YAgMg (P63/mmc)

YAgMg was derived from YAgSn (P63mc) by replacing Sn by Mg.

Structure relaxed by r2SCAN in the program VASP. Also run on that structure: revTPSS (VASP). Relaxed separately: PBE (Quantum ESPRESSO) and the machine-learned potential PET-MAD-S 1.6.

Computing times, on virtual CPUs of a shared server
Method | k-points | One run
r2SCAN (VASP) | 8×8×5 | not given
r2SCAN (GPAW) | 8×8×5 | 2.2 min on 8 CPUs
PBE (Quantum ESPRESSO) | 8×8×5 | not given
revTPSS (VASP) | 8×8×5 | not given
PET-MAD-S 1.6 | n/a | under 1 s on 1 CPU
One run is the wall time to compute the 6-atom cell from scratch, at fixed geometry with those k-points, plus any analysis of its bands, orbitals and charges, which differs between methods.

A machine-learned potential finds that this structure, once disturbed, distorts and gains at least 53 meV per atom. The density of states is a broadened average over interpolated bands, and can be 20% or more from the value at the Fermi level itself.

The crystal is hexagonal (P63/mmc). Its primitive cell in fractional coordinates:
a, b, c = 4.907, 4.907, 6.634 Å; α, β, γ = 90°, 90°, 120°
Y 0 0 0.0097
Y 0 0 0.5097
Ag 0.6667 0.3333 0.2597
Ag 0.3333 0.6667 0.7597
Mg 0.6667 0.3333 0.7597
Mg 0.3333 0.6667 0.2597

Method | Formation energy (eV/atom) | Volume per atom (Å³) | Bulk modulus (GPa) | Density of states within 0.4 eV of E_F (states/eV per atom)
r2SCAN | −0.206 | 23.06 | n/a | 0.73
PBE | −0.226 | 23.32 | n/a | 0.79
PET-MAD-S 1.6 | −0.207 | 23.17 | 53 | n/a
revTPSS | n/a | n/a | n/a | 0.80

It has no band gap in r2SCAN.

At 0 K, PET-MAD-S 1.6 finds it unstable, with imaginary vibration in a supercell of 48 atoms (down to 70i cm⁻¹).